Orthorhombic WMoC from first principles

The starting structure is that of W2C (Pbcn), with half of the W replaced by Mo in one ordered arrangement.

Structure relaxed by PBE in the program GPAW. Relaxed separately: the machine-learned potential MACE-MPA-0.

Computing times, on virtual CPUs of a shared server
Method | k-points | One run
PBE (GPAW) | 7×6×7 | 2 min on 8 CPUs
r2SCAN (GPAW) | 7×6×7 | 4.7 min on 8 CPUs
MACE-MPA-0 | n/a | under 1 s on 1 CPU
One run is the wall time to compute the 12-atom cell from scratch, at fixed geometry with those k-points, plus any analysis of its bands, orbitals and charges, which differs between methods.

The density of states is a broadened average over interpolated bands, and can be 20% or more from the value at the Fermi level itself. The formation energy's elemental references include diamond-cubic C.

Property | Method and value
Formation energy (eV/atom) | PBE gives −0.146, MACE-MPA-0 gives −0.110
Volume per atom (Å³) | PBE gives 12.54, MACE-MPA-0 gives 12.59
Bulk modulus (GPa) | MACE-MPA-0 gives 338
Density of states within 0.4 eV of E_F (states/eV per atom) | PBE gives 0.53

It has no band gap in PBE, and the states at the Fermi level are mainly Mo d and W d.

At 0 K, MACE-MPA-0 finds no imaginary vibration in a supercell of 48 atoms.

The crystal is orthorhombic (Pna21). Its primitive cell in extended XYZ format, in Å:
12
Lattice="5.219 0 0 0 6.0784 0 0 0 4.7426" pbc="T T T"
C 1.306 3.815 2.368
C 3.913 2.263 4.74
C 3.915 5.302 2.368
C 1.304 0.776 4.74
Mo 4.803 3.81 3.578
Mo 0.416 2.269 1.207
Mo 2.194 5.308 3.578
Mo 3.025 0.77 1.207
W 2.187 2.271 3.539
W 3.032 3.807 1.167
W 4.797 0.768 3.539
W 0.422 5.31 1.167